Computed properties of Cd3Zn3S2Se4 (P3m1)

This crystal was modelled from Cd3Hg3S2Se4 (P3m1; itself made from CdSe by substitution) by replacing Hg by Zn.

Structure relaxed by r2SCAN in our DFT code. Also run on that structure: the hybrid HSE06 (our DFT code).

Computing times, on virtual CPUs of a shared AMD EPYC server
Method | k-points | One run
r2SCAN (our DFT code) | 7×7×1 | 68 s on 1 CPU
MS-B86bl (VASP) | 7×7×1 | not given
r2SCAN+rVV10 (VASP) | 7×7×1 | not given
HSE06 (our DFT code) | 4×4×1 | 64 s on 2 CPUs
HISS (our DFT code) | 4×4×1 | 71 s on 2 CPUs
One run is the wall time to compute the 12-atom cell from scratch, at fixed geometry with those k-points, plus any analysis of its bands, orbitals and charges, which differs between methods.

The formation energy's elemental references include the S8 molecule. For the thermal conductivity, force constants were fitted to randomly displaced supercells, with k-meshes of their own, for the phonons' Boltzmann equation with three-phonon, four-phonon and isotope scattering. The crystal is perfect, ordered and at its 0 K volume, and conduction and scattering by electrons are left out. With r2SCAN or PBEsol, half of about 90 measured crystals came within a fifth and nine in ten within a factor of 2, not counting the softest and most anharmonic, for which no value is given. A random alloy can conduct several times less than an ordered one, and tens of times less if its masses differ widely. A learned potential lacks long-range dipole forces, and is typically 10 to 25% from DFT.

The crystal is trigonal, P3m1 (No. 156), with a = 4.089 Å, c = 20.370 Å. Its sites are S 1b (1/3, 2/3, 0.1291), 1b (1/3, 2/3, 0.4584); Se 1c (2/3, 1/3, 0.2811), 1c (2/3, 1/3, 0.6333), 1c (2/3, 1/3, 0.9510), 1b (1/3, 2/3, 0.7927); Cd 1b (1/3, 2/3, 0.3344), 1c (2/3, 1/3, 0.5032), 1b (1/3, 2/3, 0.0046); Zn 1c (2/3, 1/3, 0.1609), 1b (1/3, 2/3, 0.6721), 1c (2/3, 1/3, 0.8309).

Band gap (eV): r2SCAN gives 1.23, HSE06 gives 1.75
Formation energy (eV/atom): r2SCAN gives −0.796
Volume per atom (Å³): r2SCAN gives 24.59
Mean lattice thermal conductivity at 300 K (W/(m K)): r2SCAN gives 5.20

In r2SCAN the gap is direct; the valence edge is mainly Se p. Local-orbital LDA in the program CP2K disagrees on the band gap, giving 0.58 eV. PBEsol+D3(BJ)+U+SOC in the program VASP disagrees on the band gap, giving 0.62 eV.

At 0 K, r2SCAN finds no imaginary vibration at the zone centre.